Computed properties of Y4AlS3 (I4/mmm)

Y4AlS3 was derived from Y4InSe3 (I4/mmm) by replacing Se by S, then replacing In by Al.

Structure relaxed by r2SCAN in a DFT program. Relaxed separately: the hybrid HSE06, PBEsol and the machine-learned potential PET-OMat-S.

Computing times, on virtual CPUs of a shared AMD EPYC server
Method | k-points | One run
r2SCAN | 9×9×9 | 54 s on 1 CPU
PBEsol | 9×9×9 | 42 s on 1 CPU
r2SCAN+SOC | 9×9×9 | 66 s on 2 CPUs
HSE06 | 7×7×7 | 34 s on 8 CPUs
HSEsol | 7×7×7 | 34 s on 6 CPUs
PET-OMat-S | n/a | 1 s on 1 CPU
One run is the wall time to compute the 8-atom cell from scratch, at fixed geometry with those k-points, plus any analysis of its bands, orbitals and charges, which differs between methods.

The formation energy's elemental references include the S8 molecule. HSE06 tends to make a metal's bands too wide and its moments too large, so a GGA is often nearer to measurement. The density of states is a broadened average over interpolated bands, and can be 20% or more from the value at the Fermi level itself.

data_Y4AlS3
_symmetry_space_group_name_H-M 'I4/mmm'
_symmetry_Int_Tables_number 139
_cell_length_a 5.661
_cell_length_b 5.661
_cell_length_c 11.35
_cell_angle_alpha 90
_cell_angle_beta 90
_cell_angle_gamma 90
loop_
_atom_site_label
_atom_site_fract_x
_atom_site_fract_y
_atom_site_fract_z
S1 0 0 0.5
S2 0 0.5 0.25
Y1 0 0.5 0
Y2 0 0 0.2544
Al1 0 0 0

Property | r2SCAN | HSE06 | PBEsol | PET-OMat-S
Formation energy (eV/atom) | −1.818 | −1.758 | −1.667 | −1.579
Volume per atom (Å³) | 22.73 | 22.54 | 21.77 | 22.66
Bulk modulus (GPa) | 79 | 80 | 83 | 75
Density of states at E_F (states/eV per atom) | 0.25 | 0.22 | 0.30 | n/a
Shear modulus (GPa) | 51 | 52 | 51 | 43
Debye temperature from elasticity (K) | 399 | 402 | 394 | 368
Highest phonon at Γ (cm⁻¹) | n/a | 336 | 339 | 327

It has no band gap in r2SCAN, and the states at the Fermi level are mainly Y d. It has none in HSE06 or HSEsol either.

At 0 K, PBEsol finds no imaginary vibration at the zone centre.